Relaxed structures: Pd15WAl32

A second W atom was put on Pd sites at different distances from the first, in W-doped PdAl2. All runs used one cell of 48 atoms, in which the atoms and the lattice relaxed.

Pd15WAl32 (Im-3m), relaxed in r2SCAN:
{"group": "Im-3m", "cell": {"a": 11.829}, "sites": [["Al", "16f", 0.1267, 0.1267, 0.1267], ["Al", "48k", 0.1237, 0.3747, 0.3747], ["Pd", "6b", 0, 0, 0.5], ["Pd", "24h", 0, 0.2499, 0.2499], ["W", "2a", 0, 0, 0]]}

Pd15WAl32 (Im-3m), relaxed in PBEsol:
{"group": "Im-3m", "cell": {"a": 11.799}, "sites": [["Al", "16f", 0.1267, 0.1267, 0.1267], ["Al", "48k", 0.1238, 0.3747, 0.3747], ["Pd", "6b", 0, 0, 0.5], ["Pd", "24h", 0, 0.2499, 0.2499], ["W", "2a", 0, 0, 0]]}

Pd7WAl16 (Fmmm), close pair, relaxed in r2SCAN:
{"group": "Fmmm", "cell": {"a": 12.002, "b": 16.508, "c": 16.77}, "sites": [["Al", "8g", 0.1142, 0, 0], ["Al", "8g", 0.1613, 0, 0.5], ["Al", "16l", 0.1273, 0.25, 0.25], ["Al", "16n", 0.1253, 0, 0.2507], ["Al", "16o", 0.1196, 0.2383, 0.5], ["Al", "32p", 0.1228, 0.1269, 0.1242], ["Al", "32p", 0.1242, 0.1258, 0.3741], ["Pd", "8h", 0, 0.1301, 0], ["Pd", "16j", 0.25, 0.25, 0.1244], ["Pd", "16m", 0, 0.1249, 0.2491], ["Pd", "16n", 0.2442, 0, 0.1282], ["W", "8h", 0, 0.1005, 0.5]]}

Pd7WAl16 (Fmmm), close pair, relaxed in PBEsol:
{"group": "Fmmm", "cell": {"a": 12.002, "b": 16.422, "c": 16.723}, "sites": [["Al", "8g", 0.1136, 0, 0], ["Al", "8g", 0.1634, 0, 0.5], ["Al", "16l", 0.1277, 0.25, 0.25], ["Al", "16n", 0.125, 0, 0.2512], ["Al", "16o", 0.1197, 0.2375, 0.5], ["Al", "32p", 0.1226, 0.1271, 0.124], ["Al", "32p", 0.1241, 0.1252, 0.3741], ["Pd", "8h", 0, 0.1309, 0], ["Pd", "16j", 0.25, 0.25, 0.1242], ["Pd", "16m", 0, 0.1251, 0.249], ["Pd", "16n", 0.2433, 0, 0.1285], ["W", "8h", 0, 0.0985, 0.5]]}

Pd7WAl16 (P4/mmm), far pair, relaxed in r2SCAN:
{"group": "P4/mmm", "cell": {"a": 8.418, "c": 5.879}, "sites": [["Al", "8s", 0, 0.2541, 0.2495], ["Al", "8t", 0.2511, 0.5, 0.2507], ["Pd", "1c", 0.5, 0.5, 0], ["Pd", "2f", 0, 0.5, 0], ["Pd", "4k", 0.25, 0.25, 0.5], ["W", "1a", 0, 0, 0]]}

Pd7WAl16 (P4/mmm), far pair, relaxed in PBEsol:
{"group": "P4/mmm", "cell": {"a": 8.393, "c": 5.868}, "sites": [["Al", "8s", 0, 0.2539, 0.2498], ["Al", "8t", 0.2509, 0.5, 0.2506], ["Pd", "1c", 0.5, 0.5, 0], ["Pd", "2f", 0, 0.5, 0], ["Pd", "4k", 0.25, 0.25, 0.5], ["W", "1a", 0, 0, 0]]}
